Orthorhombic I4Br3F from first principles

I4Br3F was derived from ICl (Cmcm) by replacing Cl by Br, then replacing 25% of the Br by F in an ordered pattern.

How was it computed?
Our DFT code relaxed the cell in r2SCAN+D3(BJ), with our DFT code's soft PAW datasets, plane waves to 500 eV, Gaussian smearing of 0.02 eV. A copy was also relaxed with the hybrid HSE06+D3(BJ) (our DFT code) and rVV10 (our DFT code).

Computing times, on virtual CPUs of a shared AMD EPYC server
Method | k-points | One run
r2SCAN+D3(BJ) (our DFT code) | 5×5×5 | 97 s on 1 CPU
r2SCAN+D3(BJ) (VASP) | 5×5×5 | not given
rVV10 (our DFT code) | 5×5×5 | 91 s on 1 CPU
TPSS (VASP) | 5×5×5 | not given
HSE06+D3(BJ) (our DFT code) | 4×4×4 | 90 s on 2 CPUs
One run is the wall time to compute the 8-atom cell from scratch, at fixed geometry with those k-points, plus any analysis of its bands, orbitals and charges, which differs between methods. Semilocal runs correct the energies, forces and stresses of HSE06+D3(BJ) (our DFT code) for a coarse k-mesh, and a single run's time leaves them out.

Spin-orbit coupling is left out of the properties listed below, though the crystal holds I. The formation energy's elemental references include the Br2 molecule and the I2 molecule. HSE06+D3(BJ) (our DFT code): In tests on layered crystals, this functional made a layer's own lattice about 1% too small, and put the layers about 3% too close. The HSE06+D3(BJ) k-mesh is coarse, which can put its gap about 0.05 eV off.

Where are the atoms?
The crystal is orthorhombic (Imm2). Its primitive cell in fractional coordinates:
a, b, c = 4.736, 7.142, 9.495 Å; α, β, γ = 112.09°, 104.44°, 90°
F 0.8631 0.625 0.25
Br 0.4864 0.125 0.25
Br 0.5478 0.8658 0.7315
Br 0.0662 0.3842 0.7685
I 0.0208 0.9965 0.993
I 0.5064 0.5125 0.0249
I 0.2778 0.2535 0.507
I 0.7315 0.7375 0.4751

What does the calculation predict?
Property | r2SCAN+D3(BJ) | HSE06+D3(BJ) | rVV10
Band gap (eV) | 1.42 | 2.24 | 0.73
Formation energy (eV/atom) | −0.527 | −0.568 | −0.645
Volume per atom (Å³) | 35.82 | 34.24 | 34.69
Bulk modulus (GPa) | n/a | 11 | 14
Harmonic-mean electron mass (m_e) | 0.835 | 0.735 | 0.454

In r2SCAN+D3(BJ) the gap is nearly direct in this ordered cell; the valence edge is mainly I p; the conduction edge is mainly I p and Br p. Local-orbital PBEsol+D3 in the program SIESTA disagrees on the volume per atom, giving 30.14 Å³.

What is known of its stability?
At 0 K, r2SCAN+D3(BJ) finds no imaginary vibration at the zone centre.